Relaxed structures: LaAgSeTe

Films of LaAgSeTe with (11-20) faces were cut to different thicknesses. Each has the bulk's composition, and bare surfaces. Indices refer to the conventional cell of the ordered crystal (R-3m). The in-plane lattice was held at the bulk's, and all atoms relaxed.

LaAgSeTe (R-3m), relaxed in HSE06:
{"group": "R-3m", "cell": {"a": 4.809, "c": 35.618}, "sites": [["Ag", "6c", 0, 0, 0.1947], ["La", "6c", 0, 0, 0.3892], ["Se", "6c", 0, 0, 0.303], ["Te", "6c", 0, 0, 0.1131]]}

LaAgSeTe (R-3m), relaxed in r2SCAN+rVV10:
{"group": "R-3m", "cell": {"a": 4.776, "c": 35.464}, "sites": [["Ag", "6c", 0, 0, 0.1948], ["La", "6c", 0, 0, 0.3899], ["Se", "6c", 0, 0, 0.303], ["Te", "6c", 0, 0, 0.1136]]}

The (11-20) surface of LaAgSeTe (R-3m), 4.7 Å film, relaxed in HSE06:
16
Lattice="12.1972 0.0241 0 -1.9118 8.1064 0 0 0 15.3693" pbc="T T F"
Se 0.646 1.663 6.169
Se 9.639 6.468 6.169
Te 7.468 3.072 6.408
Te 2.818 5.059 6.408
La 10.098 0.897 6.88
La 0.187 7.233 6.88
Ag 4.517 2.831 7.091
Ag 5.769 5.299 7.091
Ag 6.725 1.246 8.279
Ag 3.561 6.884 8.279
La 1.143 3.18 8.49
La 9.142 4.951 8.49
Te 3.774 1.006 8.961
Te 6.512 7.125 8.961
Se 10.595 2.415 9.2
Se -0.31 5.716 9.2

The (11-20) surface of LaAgSeTe (R-3m), 4.7 Å film, relaxed in PBEsol:
16
Lattice="11.9175 -0.0003 0 -1.884 7.9884 0 0 0 15.3693" pbc="T T F"
Se 0.652 1.646 6.188
Se 9.381 6.342 6.188
Te 7.27 3.069 6.383
Te 2.763 4.919 6.383
La 9.837 0.874 6.848
La 0.196 7.114 6.848
Ag 4.406 2.782 7.189
Ag 5.627 5.206 7.189
Ag 6.569 1.212 8.181
Ag 3.464 6.776 8.181
La 1.138 3.12 8.522
La 8.895 4.868 8.522
Te 3.705 0.925 8.986
Te 6.328 7.063 8.986
Se 10.323 2.348 9.182
Se -0.29 5.64 9.182

The (11-20) surface of LaAgSeTe (R-3m), 4.7 Å film, relaxed in r2SCAN:
16
Lattice="12.2247 0.0324 0 -1.9106 8.1013 0 0 0 15.3693" pbc="T T F"
Se 0.648 1.674 6.174
Se 9.666 6.46 6.174
Te 7.479 3.098 6.395
Te 2.835 5.036 6.395
La 10.119 0.898 6.859
La 0.195 7.236 6.859
Ag 4.541 2.848 7.161
Ag 5.773 5.285 7.161
Ag 6.729 1.235 8.208
Ag 3.585 6.899 8.208
La 1.151 3.185 8.51
La 9.163 4.949 8.51
Te 3.79 0.985 8.974
Te 6.524 7.149 8.974
Se 10.621 2.409 9.196
Se -0.307 5.724 9.196

The (11-20) surface of LaAgSeTe (R-3m), 7.1 Å film, relaxed in HSE06:
24
Lattice="12.1972 0.0241 0 -1.9118 8.1064 0 0 0 17.7385" pbc="T T F"
Se 0.772 1.684 6.222
Se 9.513 6.447 6.222
Te 7.377 3.127 6.464
Te 2.908 5.003 6.464
La 10.205 0.921 6.573
La 0.08 7.21 6.573
Ag 4.648 2.751 7.14
Ag 5.638 5.38 7.14
Te 3.748 0.752 8.869
Ag 7.015 1.801 8.869
Se 10.632 2.515 8.869
La 1.373 3.121 8.869
La 8.913 5.009 8.869
Se -0.346 5.616 8.869
Ag 3.27 6.33 8.869
Te 6.537 7.379 8.869
Ag 4.648 2.751 10.598
Ag 5.638 5.38 10.598
La 10.205 0.921 11.165
La 0.08 7.21 11.165
Te 7.377 3.127 11.274
Te 2.908 5.003 11.274
Se 0.772 1.684 11.517
Se 9.513 6.447 11.517

The (11-20) surface of LaAgSeTe (R-3m), 7.1 Å film, relaxed in PBEsol:
24
Lattice="11.9175 -0.0003 0 -1.884 7.9884 0 0 0 17.7385" pbc="T T F"
Se 0.767 1.66 6.242
Se 9.267 6.328 6.242
Te 7.183 3.116 6.474
Te 2.851 4.872 6.474
La 9.936 0.907 6.576
La 0.097 7.081 6.576
Ag 4.53 2.711 7.301
Ag 5.503 5.277 7.301
Te 3.695 0.649 8.869
Ag 6.861 1.828 8.869
Se 10.356 2.468 8.869
La 1.358 3.04 8.869
La 8.676 4.948 8.869
Se -0.323 5.52 8.869
Ag 3.173 6.16 8.869
Te 6.338 7.339 8.869
Ag 4.53 2.711 10.438
Ag 5.503 5.277 10.438
La 9.936 0.907 11.163
La 0.097 7.081 11.163
Te 7.183 3.116 11.264
Te 2.851 4.872 11.264
Se 0.767 1.66 11.496
Se 9.267 6.328 11.496

The (11-20) surface of LaAgSeTe (R-3m), 7.1 Å film, relaxed in r2SCAN:
24
Lattice="12.2247 0.0324 0 -1.9106 8.1013 0 0 0 17.7385" pbc="T T F"
Se 0.772 1.684 6.213
Se 9.542 6.45 6.213
Te 7.384 3.151 6.463
Te 2.93 4.982 6.463
La 10.222 0.935 6.552
La 0.092 7.198 6.552
Ag 4.679 2.773 7.26
Ag 5.635 5.361 7.26
Te 3.755 0.714 8.869
Ag 7.01 1.832 8.869
Se 10.649 2.512 8.869
La 1.373 3.117 8.869
La 8.941 5.017 8.869
Se -0.335 5.622 8.869
Ag 3.304 6.301 8.869
Te 6.559 7.42 8.869
Ag 4.679 2.773 10.479
Ag 5.635 5.361 10.479
La 10.222 0.935 11.187
La 0.092 7.198 11.187
Te 7.384 3.151 11.276
Te 2.93 4.982 11.276
Se 0.772 1.684 11.525
Se 9.542 6.45 11.525

The (11-20) surface of LaAgSeTe (R-3m), 9.5 Å film, relaxed in HSE06:
32
Lattice="12.1972 0.0241 0 -1.9118 8.1064 0 0 0 20.1078" pbc="T T F"
Se 0.703 1.667 6.165
Se 9.583 6.463 6.165
Te 7.382 3.052 6.433
Te 2.903 5.079 6.433
La 10.116 0.888 6.671
La 0.17 7.243 6.671
Ag 4.572 2.8 7.048
Ag 5.714 5.331 7.048
La 1.274 3.149 8.624
La 9.011 4.982 8.624
Ag 6.761 1.496 8.678
Ag 3.525 6.634 8.678
Te 3.827 0.908 8.924
Se 10.535 2.471 8.941
Se -0.25 5.66 8.941
Te 6.458 7.223 8.924
Se 0.706 1.607 11.167
Te 7.414 3.169 11.184
Te 2.871 4.961 11.184
Se 9.579 6.524 11.167
Ag 4.481 2.581 11.43
Ag 5.805 5.549 11.43
La 9.967 0.928 11.484
La 0.318 7.202 11.484
Ag 6.67 1.277 13.059
Ag 3.616 6.853 13.059
La 1.126 3.189 13.437
La 9.16 4.941 13.437
Te 3.859 1.026 13.675
Te 6.426 7.105 13.675
Se 10.539 2.41 13.942
Se -0.253 5.72 13.942

The (11-20) surface of LaAgSeTe (R-3m), 9.5 Å film, relaxed in PBEsol:
32
Lattice="11.9175 -0.0003 0 -1.884 7.9884 0 0 0 20.1078" pbc="T T F"
Se 0.7 1.649 6.198
Se 9.334 6.339 6.198
Te 7.178 3.015 6.46
Te 2.856 4.974 6.46
La 9.855 0.861 6.686
La 0.178 7.127 6.686
Ag 4.452 2.754 7.188
Ag 5.581 5.234 7.188
La 1.275 3.09 8.658
La 8.758 4.898 8.658
Ag 6.641 1.572 8.763
Ag 3.393 6.416 8.763
Se 10.287 2.417 8.946
Se -0.253 5.571 8.946
Te 3.775 0.829 8.965
Te 6.258 7.159 8.965
Te 7.2 3.165 11.143
Te 2.833 4.823 11.143
Se 0.689 1.577 11.162
Se 9.345 6.411 11.162
Ag 4.335 2.422 11.345
Ag 5.699 5.566 11.345
La 9.7 0.904 11.45
La 0.333 7.084 11.45
Ag 6.523 1.24 12.919
Ag 3.51 6.748 12.919
La 1.12 3.133 13.422
La 8.913 4.855 13.422
Te 3.798 0.979 13.648
Te 6.236 7.009 13.648
Se 10.276 2.345 13.91
Se -0.242 5.643 13.91

The (11-20) surface of LaAgSeTe (R-3m), 9.5 Å film, relaxed in r2SCAN:
32
Lattice="12.2247 0.0324 0 -1.9106 8.1013 0 0 0 20.1078" pbc="T T F"
Se 0.698 1.673 6.153
Se 9.616 6.461 6.153
Te 7.388 3.063 6.422
Te 2.927 5.07 6.422
La 10.127 0.886 6.648
La 0.187 7.248 6.648
Ag 4.581 2.828 7.139
Ag 5.733 5.306 7.139
Ag 6.725 1.427 8.582
La 1.272 3.15 8.621
La 9.042 4.984 8.621
Ag 3.59 6.707 8.582
Te 3.829 0.9 8.95
Se 10.554 2.464 8.929
Se -0.24 5.669 8.929
Te 6.486 7.234 8.95
Se 0.715 1.619 11.179
Te 7.441 3.183 11.158
Te 2.873 4.95 11.158
Se 9.599 6.515 11.179
La 9.998 0.933 11.486
Ag 4.545 2.656 11.526
Ag 5.769 5.477 11.526
La 0.316 7.2 11.486
Ag 6.689 1.255 12.969
Ag 3.626 6.878 12.969
La 1.143 3.197 13.46
La 9.171 4.937 13.46
Te 3.882 1.02 13.685
Te 6.432 7.114 13.685
Se 10.571 2.41 13.955
Se -0.257 5.724 13.955

The (11-20) surface of LaAgSeTe (R-3m), 11.8 Å film, relaxed in HSE06:
40
Lattice="12.1972 0.0241 0 -1.9118 8.1064 0 0 0 22.477" pbc="T T F"
Se 0.739 1.669 6.167
Se 9.547 6.461 6.167
Te 7.374 3.067 6.429
Te 2.912 5.063 6.429
La 10.144 0.906 6.601
La 0.142 7.224 6.601
Ag 4.588 2.787 7.021
Ag 5.697 5.344 7.021
La 1.339 3.136 8.679
La 8.946 4.995 8.679
Te 3.841 0.848 8.85
Ag 6.816 1.657 8.789
Ag 3.47 6.473 8.789
Te 6.444 7.283 8.85
Se 10.576 2.511 8.857
Se -0.29 5.62 8.857
La 10.043 0.904 11.239
Se 0.777 1.668 11.239
Ag 4.489 2.524 11.239
Te 7.312 3.117 11.239
Te 2.973 5.014 11.239
Ag 5.796 5.607 11.239
Se 9.509 6.462 11.239
La 0.243 7.226 11.239
Te 3.841 0.848 13.627
Se 10.576 2.511 13.62
Se -0.29 5.62 13.62
Te 6.444 7.283 13.627
Ag 6.816 1.657 13.688
Ag 3.47 6.473 13.688
La 1.339 3.136 13.798
La 8.946 4.995 13.798
Ag 4.588 2.787 15.456
Ag 5.697 5.344 15.456
La 10.144 0.906 15.876
La 0.142 7.224 15.876
Te 7.374 3.067 16.048
Te 2.912 5.063 16.048
Se 0.739 1.669 16.31
Se 9.547 6.461 16.31

The (11-20) surface of LaAgSeTe (R-3m), 11.8 Å film, relaxed in PBEsol:
40
Lattice="11.9175 -0.0003 0 -1.884 7.9884 0 0 0 22.477" pbc="T T F"
Se 0.734 1.65 6.227
Se 9.299 6.338 6.227
Te 7.178 3.038 6.459
Te 2.856 4.95 6.459
La 9.88 0.881 6.642
La 0.153 7.107 6.642
Ag 4.469 2.742 7.17
Ag 5.564 5.246 7.17
La 1.344 3.076 8.732
La 8.69 4.913 8.732
Ag 6.685 1.697 8.826
Ag 3.348 6.291 8.826
Te 3.803 0.776 8.901
Se 10.321 2.466 8.883
Se -0.288 5.522 8.883
Te 6.23 7.212 8.901
La 9.763 0.886 11.239
Se 0.752 1.626 11.239
Ag 4.32 2.381 11.239
Te 7.093 3.103 11.239
Te 2.941 4.885 11.239
Ag 5.714 5.607 11.239
Se 9.281 6.362 11.239
La 0.27 7.102 11.239
Te 3.803 0.776 13.576
Se 10.321 2.466 13.594
Se -0.288 5.522 13.594
Te 6.23 7.212 13.576
Ag 6.685 1.697 13.651
La 1.344 3.076 13.745
La 8.69 4.913 13.745
Ag 3.348 6.291 13.651
Ag 4.469 2.742 15.307
Ag 5.564 5.246 15.307
La 9.88 0.881 15.835
La 0.153 7.107 15.835
Te 7.178 3.038 16.018
Te 2.856 4.95 16.018
Se 0.734 1.65 16.25
Se 9.299 6.338 16.25

The (11-20) surface of LaAgSeTe (R-3m), 11.8 Å film, relaxed in r2SCAN:
40
Lattice="12.2247 0.0324 0 -1.9106 8.1013 0 0 0 22.477" pbc="T T F"
Se 0.739 1.672 6.158
Se 9.575 6.462 6.158
Te 7.376 3.077 6.429
Te 2.938 5.057 6.429
La 10.159 0.912 6.579
La 0.155 7.221 6.579
Ag 4.604 2.811 7.115
Ag 5.71 5.323 7.115
La 1.348 3.135 8.68
La 8.966 4.999 8.68
Ag 6.795 1.691 8.798
Se 10.595 2.512 8.845
Se -0.281 5.622 8.845
Ag 3.519 6.443 8.798
Te 3.864 0.825 8.864
Te 6.45 7.309 8.864
La 10.062 0.918 11.239
Se 0.779 1.668 11.239
Ag 4.523 2.513 11.239
Te 7.326 3.14 11.239
Te 2.988 4.994 11.239
Ag 5.791 5.621 11.239
Se 9.535 6.466 11.239
La 0.253 7.216 11.239
Te 3.864 0.825 13.613
Se 10.595 2.512 13.632
Se -0.281 5.622 13.632
Te 6.45 7.309 13.613
Ag 6.795 1.691 13.679
Ag 3.519 6.443 13.679
La 1.348 3.135 13.797
La 8.966 4.999 13.797
Ag 4.604 2.811 15.362
Ag 5.71 5.323 15.362
La 10.159 0.912 15.898
La 0.155 7.221 15.898
Te 7.376 3.077 16.048
Te 2.938 5.057 16.048
Se 0.739 1.672 16.319
Se 9.575 6.462 16.319

The (11-20) surface of LaAgSeTe (R-3m), 11.8 Å film, relaxed in r2SCAN+rVV10:
40
Lattice="12.1436 0.0302 0 -1.8992 8.0531 0 0 0 22.477" pbc="T T F"
Se 0.74 1.673 6.17
Se 9.504 6.41 6.17
Te 7.32 3.042 6.449
Te 2.925 5.042 6.449
La 10.081 0.908 6.586
La 0.163 7.176 6.586
Ag 4.556 2.796 7.142
Ag 5.688 5.288 7.142
La 1.347 3.118 8.696
La 8.897 4.965 8.696
Ag 6.73 1.682 8.831
Ag 3.515 6.402 8.831
Te 3.843 0.81 8.883
Se 10.526 2.494 8.852
Se -0.282 5.589 8.852
Te 6.401 7.273 8.883
La 9.984 0.914 11.239
Se 0.771 1.658 11.239
Ag 4.498 2.477 11.239
Te 7.282 3.138 11.239
Te 2.962 4.945 11.239
Ag 5.747 5.606 11.239
Se 9.473 6.425 11.239
La 0.261 7.17 11.239
Te 3.843 0.81 13.594
Ag 6.73 1.682 13.646
Se 10.526 2.494 13.625
Se -0.282 5.589 13.625
Ag 3.515 6.402 13.646
Te 6.401 7.273 13.594
La 1.347 3.118 13.781
La 8.897 4.965 13.781
Ag 4.556 2.796 15.335
Ag 5.688 5.288 15.335
La 10.081 0.908 15.891
La 0.163 7.176 15.891
Te 7.32 3.042 16.028
Te 2.925 5.042 16.028
Se 0.74 1.673 16.307
Se 9.504 6.41 16.307
